Crystal record: MoWCoNi2Si4 (Cm)

This crystal was modelled from W2CoNi2Si4 (Imm2; itself made from NiSi2 by substitution) by replacing 50% of the W by Mo in an ordered pattern.

Method
Structure relaxed by r2SCAN in our DFT code. Relaxed separately: the hybrid HSE06 (our DFT code), PBEsol (our DFT code) and the machine-learned potential PET-OMat-S.

Computing times, on virtual CPUs of a shared AMD EPYC server
Method | k-points | One run
r2SCAN (our DFT code) | 9×9×9 | 2.4 min on 2 CPUs
PBEsol (our DFT code) | 9×9×9 | 3.2 min on 1 CPU
LAK (VASP) | 9×9×9 | not given
HSE06 (our DFT code) | 9×9×9 | 2.1 min on 12 CPUs
PET-OMat-S | n/a | under 1 s on 1 CPU
One run is the wall time to compute the 9-atom cell from scratch, at fixed geometry with those k-points, plus any analysis of its bands, orbitals and charges, which differs between methods.

The properties listed below are for a state with no moment on Co or Ni. HSE06 tends to make a metal's bands too wide and its moments too large, so a GGA is often nearer to measurement. The density of states is a broadened average over interpolated bands, and can be 20% or more from the value at the Fermi level itself.

Structure
Monoclinic, Cm (No. 8), with a = 13.377 Å, b = 3.687 Å, c = 5.580 Å, β = 114.6°
Si 2a (0.4996, 0, 0.737), 2a (0.5007, 0, 0.262), 2a (0.8338, 0, 0.079), 2a (0.8323, 0, 0.586)
Co 2a (0.3468, 0, 0.345)
Ni 2a (0.9838, 0, 0.982), 2a (0.6684, 0, 0.673)
Mo 2a (0.1670, 0, 0.385)
W 2a (0.1675, 0, 0.952)

Properties
Property | r2SCAN | HSE06 | PBEsol | PET-OMat-S
Formation energy (eV/atom) | −0.067 | −0.002 | −0.164 | −0.092
Volume per atom (Å³) | 13.89 | 13.76 | 13.77 | 14.20
Bulk modulus (GPa) | 195 | n/a | 196 | 175
Density of states within 0.4 eV of E_F (states/eV per atom) | 0.46 | 0.33 | 0.52 | n/a
Shear modulus (GPa) | 75 | n/a | 71 | 52
Debye temperature from elasticity (K) | 437 | n/a | 426 | 369

It has no band gap in r2SCAN. It has none in HSE06 either. VdW-DF2 in the program VASP disagrees on the volume per atom, giving 15.22 Å³.

Stability
At 0 K, PBEsol finds no imaginary vibration at the zone centre.